Relaxed structures: Ag3Cu3Sn2

In Ag3Cu3Sn2, every Cu atom was replaced by Ni or Au. Each began in the structure of Ag3Cu3Sn2, and the atoms and the lattice relaxed within its symmetry.

Ag3Cu3Sn2 (R3m), unstable to distortion according to a learned potential, relaxed in PBEsol (VASP):
{"group": "R3m", "cell": {"a": 4.518, "c": 22.087}, "sites": [["Ag", "3a", 0, 0, 0.1227], ["Ag", "3a", 0, 0, 0.3763], ["Ag", "3a", 0, 0, 0.6274], ["Cu", "3a", 0, 0, 0.246], ["Cu", "3a", 0, 0, 0.7552], ["Cu", "3a", 0, 0, 0.8734], ["Sn", "3a", 0, 0, 0.5038], ["Sn", "3a", 0, 0, 0.9952]]}

Ag3Ni3Sn2 (R3m), unstable to distortion according to a learned potential, relaxed in PBEsol (VASP):
{"group": "R3m", "cell": {"a": 4.423, "c": 21.724}, "sites": [["Ag", "3a", 0, 0, 0.3698], ["Ag", "3a", 0, 0, 0.622], ["Ag", "3a", 0, 0, 0.8792], ["Ni", "3a", 0, 0, 0.1285], ["Ni", "3a", 0, 0, 0.2432], ["Ni", "3a", 0, 0, 0.7553], ["Sn", "3a", 0, 0, 0.0093], ["Sn", "3a", 0, 0, 0.4927]]}

Ag3Au3Sn2 (R3m), unstable to distortion according to a learned potential, relaxed in PBEsol (VASP):
{"group": "R3m", "cell": {"a": 4.718, "c": 23.038}, "sites": [["Ag", "3a", 0, 0, 0.1232], ["Ag", "3a", 0, 0, 0.376], ["Ag", "3a", 0, 0, 0.6266], ["Au", "3a", 0, 0, 0.2507], ["Au", "3a", 0, 0, 0.7497], ["Au", "3a", 0, 0, 0.874], ["Sn", "3a", 0, 0, 0.5013], ["Sn", "3a", 0, 0, 0.9984]]}

Ag3Au3Sn2 (R3m), held on the lattice of Ag3Cu3Sn2, relaxed in PBEsol (VASP):
{"group": "R3m", "cell": {"a": 4.518, "c": 22.087}, "sites": [["Ag", "3a", 0, 0, 0.3742], ["Ag", "3a", 0, 0, 0.6244], ["Ag", "3a", 0, 0, 0.8759], ["Au", "3a", 0, 0, 0.1255], ["Au", "3a", 0, 0, 0.2506], ["Au", "3a", 0, 0, 0.7492], ["Sn", "3a", 0, 0, 0.0004], ["Sn", "3a", 0, 0, 0.4997]]}
